Relaxed structures: Fe2Si3

Biaxial strain was applied to Fe2Si3 in the (001) plane. Positive strain is tensile. The atoms and the rest of the lattice relaxed, so that the only stress is the imposed one.

Fe2Si3 (P-4c2), +0.75% biaxial strain in the (001) plane, relaxed in PBEsol (VASP):
{"group": "P-4c2", "cell": {"a": 5.315, "c": 8.332}, "sites": [["Fe", "2b", 0.5, 0.5, 0.25], ["Fe", "2c", 0, 0, 0], ["Fe", "4i", 0, 0.5, 0.3701], ["Si", "4f", 0.1744, 0.1744, 0.75], ["Si", "8j", 0.2113, 0.351, 0.0883]]}

Fe2Si3 (P-4c2), +1.5% biaxial strain in the (001) plane, relaxed in PBEsol (VASP):
{"group": "P-4c2", "cell": {"a": 5.354, "c": 8.288}, "sites": [["Fe", "2b", 0.5, 0.5, 0.25], ["Fe", "2c", 0, 0, 0], ["Fe", "4i", 0, 0.5, 0.3692], ["Si", "4f", 0.1744, 0.1744, 0.75], ["Si", "8j", 0.2106, 0.3506, 0.0886]]}

Fe2Si3 (P-4c2), +2.25% biaxial strain in the (001) plane, relaxed in PBEsol (VASP):
{"group": "P-4c2", "cell": {"a": 5.394, "c": 8.246}, "sites": [["Fe", "2b", 0.5, 0.5, 0.25], ["Fe", "2c", 0, 0, 0], ["Fe", "4i", 0, 0.5, 0.3683], ["Si", "4f", 0.1745, 0.1745, 0.75], ["Si", "8j", 0.2097, 0.3502, 0.089]]}

Fe2Si3 (P-4c2), +2.25% biaxial strain in the (001) plane, other dimensions held, relaxed in PBEsol (VASP):
{"group": "P-4c2", "cell": {"a": 5.394, "c": 8.376}, "sites": [["Fe", "2b", 0.5, 0.5, 0.25], ["Fe", "2c", 0, 0, 0], ["Fe", "4i", 0, 0.5, 0.37], ["Si", "4f", 0.175, 0.175, 0.75], ["Si", "8j", 0.2109, 0.3498, 0.0887]]}
